ScPd6Ga2 (C2/m)

The starting structure is a calculated one from the Alexandria database (agm003505207).

Method
The geometry is from r2SCAN (our DFT code, 500 eV cutoff) under symmetry constraints. Single-point runs followed with the hybrid HSE06 (our DFT code). Values from PBEsol (our DFT code) and the machine-learned potential PET-OMat-S follow a separate relaxation.

Computing times, on virtual CPUs of a shared AMD EPYC server
Method | k-points | One run
r2SCAN (our DFT code) | 8×8×5 | 1.7 min on 1 CPU
r2SCAN (VASP) | 8×8×5 | not given
PBEsol (our DFT code) | 8×8×5 | 65 s on 1 CPU
r2SCAN+SOC (our DFT code) | 8×8×5 | 2.1 min on 2 CPUs
OFR2 (VASP) | 8×8×5 | not given
HSE06 (our DFT code) | 8×8×5 | 86 s on 8 CPUs
PET-OMat-S | n/a | under 1 s on 1 CPU
One run is the wall time to compute the 9-atom cell from scratch, at fixed geometry with those k-points, plus any analysis of its bands, orbitals and charges, which differs between methods.

HSE06 tends to make a metal's bands too wide and its moments too large, so a GGA is often nearer to measurement. The density of states is a broadened average over interpolated bands, and can be 20% or more from the value at the Fermi level itself.

Properties
Property | Method and value
Formation energy (eV/atom) | r2SCAN gives −0.681, PBEsol gives −0.669, PET-OMat-S gives −0.652
Volume per atom (Å³) | r2SCAN gives 15.31, PBEsol gives 14.99, PET-OMat-S gives 15.75
Bulk modulus (GPa) | PBEsol gives 165, PET-OMat-S gives 136
Density of states at E_F (states/eV per atom) | r2SCAN gives 0.39, HSE06 gives 0.32, PBEsol gives 0.42
Shear modulus (GPa) | PBEsol gives 31, PET-OMat-S gives 21
Debye temperature from elasticity (K) | PBEsol gives 239, PET-OMat-S gives 198
Highest phonon at Γ (cm⁻¹) | PBEsol gives 259, PET-OMat-S gives 244

It has no band gap in r2SCAN. It has none in HSE06 either.

Stability
At 0 K, PBEsol finds no imaginary vibration at the zone centre.

Structure
{"space_group": "C2/m (No. 12)", "abc_angstrom": [9.136, 4.54, 7.921], "angles": [90, 122.97, 90], "sites": [["Sc", "2a", 0, 0, 0], ["Ga", "4i", 0.6866, 0, 0.2905], ["Pd", "4i", 0.0097, 0, 0.6787], ["Pd", "4i", 0.3257, 0, 0.3996], ["Pd", "4i", 0.3567, 0, 0.0618]]}